Crystal record: MoGaO3 (C2/c)

The starting structure is a calculated one from the Alexandria database (agm005811815).

Method
Our DFT code relaxed the cell in r2SCAN, with our DFT code's soft PAW datasets, plane waves to 500 eV, Gaussian smearing of 0.02 eV. A copy was also relaxed with the hybrid HSE06 (our DFT code) and PBEsol (our DFT code).

Computing times, on virtual CPUs of a shared AMD EPYC server
Method | k-points | One run
r2SCAN (our DFT code) | 3×3×4 | 2.1 min on 1 CPU
r2SCAN (VASP) | 3×3×4 | not given
PBEsol (our DFT code) | 3×3×4 | 76 s on 1 CPU
r2SCAN+rVV10 (our DFT code) | 3×3×4 | 31 s on 2 CPUs
HSE06 (our DFT code) | 3×3×4 | 85 s on 4 CPUs
HISS (our DFT code) | 2×2×3 | 68 s on 2 CPUs
PBEsol+DMFT (w2dynamics) | 6×6×6 | not given
One run is the wall time to compute the 20-atom cell from scratch, at fixed geometry with those k-points, plus any analysis of its bands, orbitals and charges, which differs between methods. Semilocal runs correct the energies, forces and stresses of HISS (our DFT code) for a coarse k-mesh, and a single run's time leaves them out. DMFT's k-points and times are for primitive cells, which can have fewer atoms, and one run covers its bands and all the iterations of its loop.

Bulk MoGaO3 was computed with parallel spins. At its relaxed geometry under PBEsol, the lower of two antiparallel starts ends about 130 meV per magnetic atom lower, so the moment, gap and stability given are not the ground state's.

Structure
data_MoGaO3
_symmetry_space_group_name_H-M 'C2/c'
_symmetry_Int_Tables_number 15
_cell_length_a 10.803
_cell_length_b 9.155
_cell_length_c 5.714
_cell_angle_alpha 90
_cell_angle_beta 113.61
_cell_angle_gamma 90
loop_
_atom_site_label
_atom_site_fract_x
_atom_site_fract_y
_atom_site_fract_z
O1 0.3913 0.2486 0.3505
O2 0.1068 0.4118 0.164
O3 0.148 0.0642 0.3353
Ga1 0.2048 0.0821 0.6876
Mo1 0 0.5962 0.25
Mo2 0 0.232 0.25

Ga has 4 O at 1.82 to 1.87 Å; Mo has 6 O at 2.05 to 2.21 Å.

Stability
At 0 K, PBEsol finds no imaginary vibration at the zone centre.

Properties
Property | r2SCAN | HSE06 | PBEsol
Band gap (eV) | 0.77 | 1.84 | 0.00
Formation energy (eV/atom) | −1.754 | −1.680 | −1.473
Spin moment per atom (μB) | 0.60 | 0.60 | 0.60
Volume per atom (Å³) | 12.95 | 12.89 | 12.82
Bulk modulus (GPa) | n/a | n/a | 155
Harmonic-mean electron mass (m_e) | 0.398 | n/a | n/a

In r2SCAN the valence edge is mainly Mo d and O p. The hybrid HISS in our DFT code disagrees on the band gap, giving 2.92 eV. Dynamical mean-field theory (PBEsol+DMFT in w2dynamics; U = 3.7 eV and J = 0.53 eV on Mo d; a static U of 8 eV on O p) describes the paramagnet at 600 K. Such results depend on U and J, and a gap is typically 0.6 eV off. The paramagnet is an insulator, whose states are 82% Mo d just below the gap and 86% just above. It has a gap of about 1.9 eV and unscreened d moments of up to 2.8 μB.